Relaxed structures: LaSe2

Biaxial strain was applied to LaSe2 in the (010) plane. Positive strain is tensile. The atoms and the rest of the lattice relaxed, so that the only stress is the imposed one.

LaSe2 (Immm), relaxed in vdW-DF3-opt2 (Quantum ESPRESSO):
{"group": "Immm", "cell": {"a": 4.31, "b": 5.854, "c": 13.77}, "sites": [["La", "4i", 0, 0, 0.3493], ["Se", "4g", 0, 0.2936, 0], ["Se", "4j", 0, 0.5, 0.296]]}

LaSe2 (Immm), relaxed in BLYP (VASP):
{"group": "Immm", "cell": {"a": 4.461, "b": 6.007, "c": 14.372}, "sites": [["La", "4i", 0, 0, 0.3482], ["Se", "4g", 0, 0.2978, 0], ["Se", "4j", 0, 0.5, 0.2901]]}

LaSe2 (Immm), relaxed in r2SCAN+D3(BJ)-ATM (our DFT code):
{"group": "Immm", "cell": {"a": 4.336, "b": 5.85, "c": 13.867}, "sites": [["La", "4i", 0, 0, 0.3491], ["Se", "4g", 0, 0.2963, 0], ["Se", "4j", 0, 0.5, 0.2941]]}

LaSe2 (Immm), relaxed in r2SCAN0+SOC (our DFT code):
{"group": "Immm", "cell": {"a": 4.348, "b": 5.871, "c": 13.949}, "sites": [["La", "4i", 0, 0, 0.3489], ["Se", "4g", 0, 0.2984, 0], ["Se", "4j", 0, 0.5, 0.2928]]}

LaSe2 (Immm), relaxed in optB88-vdW (SIESTA):
{"group": "Immm", "cell": {"a": 4.348, "b": 5.912, "c": 13.881}, "sites": [["La", "4i", 0, 0, 0.3484], ["Se", "4g", 0, 0.291, 0], ["Se", "4j", 0, 0.5, 0.2963]]}

LaSe2 (Immm), +0.75% biaxial strain in the (010) plane, relaxed in r2SCAN (our DFT code):
{"group": "Immm", "cell": {"a": 4.392, "b": 5.849, "c": 14.067}, "sites": [["La", "4i", 0, 0, 0.3493], ["Se", "4g", 0, 0.2964, 0], ["Se", "4j", 0, 0.5, 0.2911]]}

LaSe2 (Immm), +0.75% biaxial strain in the (010) plane, relaxed in PBEsol (our DFT code):
{"group": "Immm", "cell": {"a": 4.321, "b": 5.767, "c": 13.758}, "sites": [["La", "4i", 0, 0, 0.3499], ["Se", "4g", 0, 0.2931, 0], ["Se", "4j", 0, 0.5, 0.2932]]}

LaSe2 (Immm), +0.75% biaxial strain in the (010) plane, relaxed in vdW-DF3-opt2 (Quantum ESPRESSO):
{"group": "Immm", "cell": {"a": 4.342, "b": 5.824, "c": 13.874}, "sites": [["La", "4i", 0, 0, 0.3497], ["Se", "4g", 0, 0.2926, 0], ["Se", "4j", 0, 0.5, 0.294]]}

LaSe2 (Immm), +0.75% biaxial strain in the (010) plane, relaxed in BLYP (VASP):
{"group": "Immm", "cell": {"a": 4.495, "b": 5.975, "c": 14.481}, "sites": [["La", "4i", 0, 0, 0.3485], ["Se", "4g", 0, 0.2968, 0], ["Se", "4j", 0, 0.5, 0.2883]]}

LaSe2 (Immm), +0.75% biaxial strain in the (010) plane, relaxed in HSE06 (our DFT code):
{"group": "Immm", "cell": {"a": 4.377, "b": 5.848, "c": 14.031}, "sites": [["La", "4i", 0, 0, 0.3493], ["Se", "4g", 0, 0.297, 0], ["Se", "4j", 0, 0.5, 0.2909]]}

LaSe2 (Immm), +0.75% biaxial strain in the (010) plane, relaxed in r2SCAN0+SOC (our DFT code):
{"group": "Immm", "cell": {"a": 4.381, "b": 5.842, "c": 14.052}, "sites": [["La", "4i", 0, 0, 0.3493], ["Se", "4g", 0, 0.2974, 0], ["Se", "4j", 0, 0.5, 0.2908]]}

LaSe2 (Immm), +0.75% biaxial strain in the (010) plane, relaxed in optB88-vdW (SIESTA):
{"group": "Immm", "cell": {"a": 4.38, "b": 5.885, "c": 13.983}, "sites": [["La", "4i", 0, 0, 0.3488], ["Se", "4g", 0, 0.2901, 0], ["Se", "4j", 0, 0.5, 0.2943]]}

LaSe2 (Immm), +1.5% biaxial strain in the (010) plane, relaxed in r2SCAN (our DFT code):
{"group": "Immm", "cell": {"a": 4.425, "b": 5.82, "c": 14.172}, "sites": [["La", "4i", 0, 0, 0.3496], ["Se", "4g", 0, 0.2954, 0], ["Se", "4j", 0, 0.5, 0.2892]]}

LaSe2 (Immm), +1.5% biaxial strain in the (010) plane, relaxed in PBEsol (our DFT code):
{"group": "Immm", "cell": {"a": 4.353, "b": 5.736, "c": 13.861}, "sites": [["La", "4i", 0, 0, 0.3504], ["Se", "4g", 0, 0.292, 0], ["Se", "4j", 0, 0.5, 0.2911]]}

LaSe2 (Immm), +1.5% biaxial strain in the (010) plane, relaxed in vdW-DF3-opt2 (Quantum ESPRESSO):
{"group": "Immm", "cell": {"a": 4.375, "b": 5.795, "c": 13.977}, "sites": [["La", "4i", 0, 0, 0.3502], ["Se", "4g", 0, 0.2916, 0], ["Se", "4j", 0, 0.5, 0.292]]}

LaSe2 (Immm), +1.5% biaxial strain in the (010) plane, relaxed in BLYP (VASP):
{"group": "Immm", "cell": {"a": 4.528, "b": 5.945, "c": 14.588}, "sites": [["La", "4i", 0, 0, 0.3488], ["Se", "4g", 0, 0.2957, 0], ["Se", "4j", 0, 0.5, 0.2865]]}

LaSe2 (Immm), +1.5% biaxial strain in the (010) plane, relaxed in HSE06 (our DFT code):
{"group": "Immm", "cell": {"a": 4.41, "b": 5.818, "c": 14.136}, "sites": [["La", "4i", 0, 0, 0.3496], ["Se", "4g", 0, 0.296, 0], ["Se", "4j", 0, 0.5, 0.289]]}

LaSe2 (Immm), +1.5% biaxial strain in the (010) plane, relaxed in r2SCAN0+SOC (our DFT code):
{"group": "Immm", "cell": {"a": 4.413, "b": 5.813, "c": 14.156}, "sites": [["La", "4i", 0, 0, 0.3496], ["Se", "4g", 0, 0.2964, 0], ["Se", "4j", 0, 0.5, 0.289]]}

LaSe2 (Immm), +1.5% biaxial strain in the (010) plane, relaxed in optB88-vdW (SIESTA):
{"group": "Immm", "cell": {"a": 4.413, "b": 5.857, "c": 14.087}, "sites": [["La", "4i", 0, 0, 0.3494], ["Se", "4g", 0, 0.2892, 0], ["Se", "4j", 0, 0.5, 0.2921]]}

LaSe2 (Immm), +2.25% biaxial strain in the (010) plane, relaxed in r2SCAN (our DFT code):
{"group": "Immm", "cell": {"a": 4.457, "b": 5.791, "c": 14.276}, "sites": [["La", "4i", 0, 0, 0.35], ["Se", "4g", 0, 0.2944, 0], ["Se", "4j", 0, 0.5, 0.2873]]}

LaSe2 (Immm), +2.25% biaxial strain in the (010) plane, relaxed in PBEsol (our DFT code):
{"group": "Immm", "cell": {"a": 4.385, "b": 5.706, "c": 13.963}, "sites": [["La", "4i", 0, 0, 0.3508], ["Se", "4g", 0, 0.2909, 0], ["Se", "4j", 0, 0.5, 0.2891]]}

LaSe2 (Immm), +2.25% biaxial strain in the (010) plane, relaxed in vdW-DF3-opt2 (Quantum ESPRESSO):
{"group": "Immm", "cell": {"a": 4.407, "b": 5.766, "c": 14.081}, "sites": [["La", "4i", 0, 0, 0.3505], ["Se", "4g", 0, 0.2906, 0], ["Se", "4j", 0, 0.5, 0.29]]}

LaSe2 (Immm), +2.25% biaxial strain in the (010) plane, relaxed in BLYP (VASP):
{"group": "Immm", "cell": {"a": 4.562, "b": 5.916, "c": 14.696}, "sites": [["La", "4i", 0, 0, 0.349], ["Se", "4g", 0, 0.2947, 0], ["Se", "4j", 0, 0.5, 0.2848]]}

LaSe2 (Immm), +2.25% biaxial strain in the (010) plane, relaxed in r2SCAN+D3(BJ)-ATM (our DFT code):
{"group": "Immm", "cell": {"a": 4.434, "b": 5.763, "c": 14.18}, "sites": [["La", "4i", 0, 0, 0.3502], ["Se", "4g", 0, 0.2933, 0], ["Se", "4j", 0, 0.5, 0.2883]]}

LaSe2 (Immm), +2.25% biaxial strain in the (010) plane, relaxed in HSE06 (our DFT code):
{"group": "Immm", "cell": {"a": 4.442, "b": 5.789, "c": 14.24}, "sites": [["La", "4i", 0, 0, 0.3499], ["Se", "4g", 0, 0.295, 0], ["Se", "4j", 0, 0.5, 0.2871]]}

LaSe2 (Immm), +2.25% biaxial strain in the (010) plane, relaxed in r2SCAN0+SOC (our DFT code):
{"group": "Immm", "cell": {"a": 4.446, "b": 5.785, "c": 14.261}, "sites": [["La", "4i", 0, 0, 0.3499], ["Se", "4g", 0, 0.2954, 0], ["Se", "4j", 0, 0.5, 0.2871]]}

LaSe2 (Immm), +2.25% biaxial strain in the (010) plane, relaxed in optB88-vdW (SIESTA):
{"group": "Immm", "cell": {"a": 4.445, "b": 5.828, "c": 14.191}, "sites": [["La", "4i", 0, 0, 0.3499], ["Se", "4g", 0, 0.2883, 0], ["Se", "4j", 0, 0.5, 0.29]]}

LaSe2 (Immm), +2.25% biaxial strain in the (010) plane, other dimensions held, relaxed in r2SCAN (our DFT code):
{"group": "Immm", "cell": {"a": 4.457, "b": 5.879, "c": 14.276}, "sites": [["La", "4i", 0, 0, 0.3491], ["Se", "4g", 0, 0.2975, 0], ["Se", "4j", 0, 0.5, 0.2881]]}

LaSe2 (Immm), +2.25% biaxial strain in the (010) plane, other dimensions held, relaxed in PBEsol (our DFT code):
{"group": "Immm", "cell": {"a": 4.385, "b": 5.797, "c": 13.963}, "sites": [["La", "4i", 0, 0, 0.3498], ["Se", "4g", 0, 0.2945, 0], ["Se", "4j", 0, 0.5, 0.2902]]}

LaSe2 (Immm), +2.25% biaxial strain in the (010) plane, other dimensions held, relaxed in vdW-DF3-opt2 (Quantum ESPRESSO):
{"group": "Immm", "cell": {"a": 4.407, "b": 5.854, "c": 14.081}, "sites": [["La", "4i", 0, 0, 0.3496], ["Se", "4g", 0, 0.2939, 0], ["Se", "4j", 0, 0.5, 0.291]]}

LaSe2 (Immm), +2.25% biaxial strain in the (010) plane, other dimensions held, relaxed in BLYP (VASP):
{"group": "Immm", "cell": {"a": 4.562, "b": 6.007, "c": 14.696}, "sites": [["La", "4i", 0, 0, 0.3482], ["Se", "4g", 0, 0.2979, 0], ["Se", "4j", 0, 0.5, 0.2854]]}

LaSe2 (Immm), +2.25% biaxial strain in the (010) plane, other dimensions held, relaxed in HSE06 (our DFT code):
{"group": "Immm", "cell": {"a": 4.442, "b": 5.878, "c": 14.24}, "sites": [["La", "4i", 0, 0, 0.349], ["Se", "4g", 0, 0.2981, 0], ["Se", "4j", 0, 0.5, 0.2879]]}

LaSe2 (Immm), +2.25% biaxial strain in the (010) plane, other dimensions held, relaxed in r2SCAN0+SOC (our DFT code):
{"group": "Immm", "cell": {"a": 4.446, "b": 5.872, "c": 14.261}, "sites": [["La", "4i", 0, 0, 0.3491], ["Se", "4g", 0, 0.2984, 0], ["Se", "4j", 0, 0.5, 0.2879]]}

LaSe2 (Immm), +2.25% biaxial strain in the (010) plane, other dimensions held, relaxed in optB88-vdW (SIESTA):
{"group": "Immm", "cell": {"a": 4.445, "b": 5.912, "c": 14.191}, "sites": [["La", "4i", 0, 0, 0.3489], ["Se", "4g", 0, 0.2915, 0], ["Se", "4j", 0, 0.5, 0.2909]]}
